Relaxed structures: NaSr4B3N6

One point defect at a time was put into NaSr4B3N6: B-on-N antisite; Sr vacancy; Na interstitial. The perfect cell has 28 atoms. Its lattice was held, and the atoms relaxed.

A neutral B-on-N antisite in NaSr4B3N6 (Im-3m), 28-atom cell, spin-polarized, relaxed in r2SCAN:
{"group": "P4mm", "cell": {"a": 7.536, "c": 7.536}, "sites": [["B", "1a", 0, 0, 0.4583], ["B", "1a", 0, 0, 0.6653], ["B", "1b", 0.5, 0.5, 0.0045], ["B", "2c", 0, 0.5, 0.0047], ["B", "2c", 0, 0.5, 0.5038], ["N", "1a", 0, 0, 0.2867], ["N", "1b", 0.5, 0.5, 0.1816], ["N", "1b", 0.5, 0.5, 0.8269], ["N", "4e", 0, 0.3225, 0.0046], ["N", "4f", 0.178, 0.5, 0.5032], ["Na", "1a", 0, 0, 0.9942], ["Na", "1b", 0.5, 0.5, 0.5014], ["Sr", "4d", 0.2512, 0.2512, 0.252], ["Sr", "4d", 0.2555, 0.2555, 0.7562]]}

A neutral B-on-N antisite in NaSr4B3N6 (Im-3m), 28-atom cell, spin-polarized, relaxed in PBEsol:
{"group": "P4mm", "cell": {"a": 7.485, "c": 7.485}, "sites": [["B", "1a", 0, 0, 0.4594], ["B", "1a", 0, 0, 0.6679], ["B", "1b", 0.5, 0.5, 0.0043], ["B", "2c", 0, 0.5, 0.0046], ["B", "2c", 0, 0.5, 0.5039], ["N", "1a", 0, 0, 0.2857], ["N", "1b", 0.5, 0.5, 0.1833], ["N", "1b", 0.5, 0.5, 0.8247], ["N", "4e", 0, 0.3206, 0.0045], ["N", "4f", 0.1799, 0.5, 0.5032], ["Na", "1a", 0, 0, 0.9938], ["Na", "1b", 0.5, 0.5, 0.5012], ["Sr", "4d", 0.251, 0.251, 0.2521], ["Sr", "4d", 0.2555, 0.2555, 0.7558]]}

A neutral Sr vacancy in NaSr4B3N6 (Im-3m), 28-atom cell, spin-polarized, relaxed in r2SCAN:
{"group": "R-3m", "cell": {"a": 10.657, "c": 13.052}, "sites": [["B", "18h", 0.0065, 0.5033, 0.7466], ["N", "18h", 0.1015, 0.5508, 0.3211], ["N", "18h", 0.1069, 0.2138, 0.1443], ["Na", "6c", 0, 0, 0.2625], ["Sr", "3a", 0, 0, 0], ["Sr", "9d", 0, 0.5, 0.5], ["Sr", "9e", 0, 0.5, 0]]}

A neutral Sr vacancy in NaSr4B3N6 (Im-3m), 28-atom cell, spin-polarized, relaxed in PBEsol:
{"group": "R-3m", "cell": {"a": 10.586, "c": 12.965}, "sites": [["B", "18h", 0.0071, 0.5036, 0.7465], ["N", "18h", 0.1021, 0.551, 0.3219], ["N", "18h", 0.1061, 0.2123, 0.1452], ["Na", "6c", 0, 0, 0.2625], ["Sr", "3a", 0, 0, 0], ["Sr", "9d", 0, 0.5, 0.5], ["Sr", "9e", 0, 0.5, 0]]}

A neutral Na interstitial in NaSr4B3N6 (Im-3m), 28-atom cell, relaxed in r2SCAN:
29
Lattice="0 0 7.5357 -7.5357 0 0 0 -7.5357 0" pbc="T T T"
N -3.768 -3.759 1.299
Sr -5.542 -5.648 1.738
Sr -1.994 -5.648 1.738
Sr -5.67 -1.88 1.863
Sr -1.865 -1.88 1.863
N 0 0 2.405
B -3.768 -7.512 3.731
N -3.768 -6.166 3.735
Na 0 -5.647 3.733
N -6.212 -3.759 3.73
N -1.324 -3.759 3.73
Na -3.768 -3.739 3.73
B 0 -3.426 3.729
N -3.768 -1.312 3.724
B 0 -0.333 3.729
N 0 -0.001 5.053
Sr -5.67 -1.877 5.594
Sr -1.866 -1.877 5.594
Sr -5.54 -5.644 5.727
Sr -1.995 -5.644 5.727
N -3.768 -3.75 6.162
N 0 -5.127 7.501
B 0 -3.781 7.498
B -3.768 -3.73 7.498
N 0 -2.445 7.495
N -5.104 -0.003 7.498
B -3.768 -0.027 7.499
N -2.432 -0.003 7.498
Na 0 -0.018 7.497

A neutral Na interstitial in NaSr4B3N6 (Im-3m), 28-atom cell, relaxed in PBEsol:
29
Lattice="0 0 7.4855 -7.4855 0 0 0 -7.4855 0" pbc="T T T"
N -3.743 -3.729 1.304
Sr -5.498 -5.609 1.718
Sr -1.987 -5.609 1.718
Sr -5.627 -1.866 1.847
Sr -1.858 -1.866 1.847
N 0 -0.02 2.377
B -3.743 -7.458 3.705
N -3.743 -6.107 3.706
Na 0 -5.609 3.705
N -6.157 -3.713 3.705
Na -3.743 -3.711 3.705
N -1.328 -3.713 3.705
B 0 -3.388 3.706
N -3.743 -1.313 3.705
B 0 -0.344 3.706
N 0 -0.019 5.034
Sr -5.627 -1.866 5.563
Sr -1.858 -1.866 5.563
Sr -5.499 -5.609 5.692
Sr -1.987 -5.609 5.692
N -3.743 -3.728 6.106
N 0 -5.111 7.449
B 0 -3.76 7.448
B -3.743 -3.704 7.448
N 0 -2.42 7.448
N -5.084 -0.004 7.448
B -3.743 -0.028 7.448
N -2.401 -0.004 7.448
Na 0 -0.022 7.448
